Crystal record: Zr3GeSi2N8 (Pm)

Zr3GeSi2N8 was built from Sn3GeSi2N8 (Pm; itself made from Si3N4 by substitution) by replacing Sn by Zr.

How was it computed?
The geometry is from PBE (VASP, 520 eV cutoff) under symmetry constraints. Single-point runs followed with the hybrid HSE06@PBE (GPAW). Values from the machine-learned potential MACE-MPA-0+D3(BJ) follow a separate relaxation.

Computing times, on virtual CPUs of a shared server
Method | k-points | One run
PBE (VASP) | 4×8×4 | not given
mBJ (VASP) | 4×8×4 | not given
HSE06@PBE (GPAW) | 2×5×2 | 4.2 min on 4 CPUs
MACE-MPA-0+D3(BJ) | n/a | under 1 s on 1 CPU
One run is the wall time to compute the 14-atom cell from scratch, at fixed geometry with those k-points, plus any analysis of its bands, orbitals and charges, which differs between methods.

A machine-learned potential finds that this structure, once disturbed, distorts and gains at least 73 meV per atom.

Where are the atoms?
The crystal is monoclinic (Pm). Its primitive cell in POSCAR format:
Zr3GeSi2N8
1.0
8.0271 0 0.1081
0 3.2181 0
-3.7489 0 7.556
N Si Ge Zr
8 2 1 3
Direct
0.367 0 0.6913
0.6227 0.5 0.3252
0.0155 0 0.6804
0.326 0.5 0.988
0.6712 0.5 0.7063
0.3055 0 0.266
0.9961 0.5 0.3586
0.6961 0 0.9931
0.3853 0.5 0.2196
0.6058 0 0.7661
0.2636 0 0.8493
0.8438 0.5 0.5778
0.1683 0 0.4313
0.7329 0.5 0.1471

What does the calculation predict?
Property | PBE | HSE06@PBE | MACE-MPA-0+D3(BJ)
Band gap (eV) | 1.80 | 2.94 | n/a
Formation energy (eV/atom) | −0.959 | n/a | −1.025
Volume per atom (Å³) | 14.04 | n/a | 13.65
Harmonic-mean electron mass (m_e) | 0.639 | n/a | n/a

In PBE the gap is direct; the valence edge is mainly N p. Local-orbital LDA in the program CP2K disagrees on the formation energy, giving −1.329 eV/atom.

What is known of its stability?
At 0 K, MACE-MPA-0+D3(BJ) finds it unstable against strain.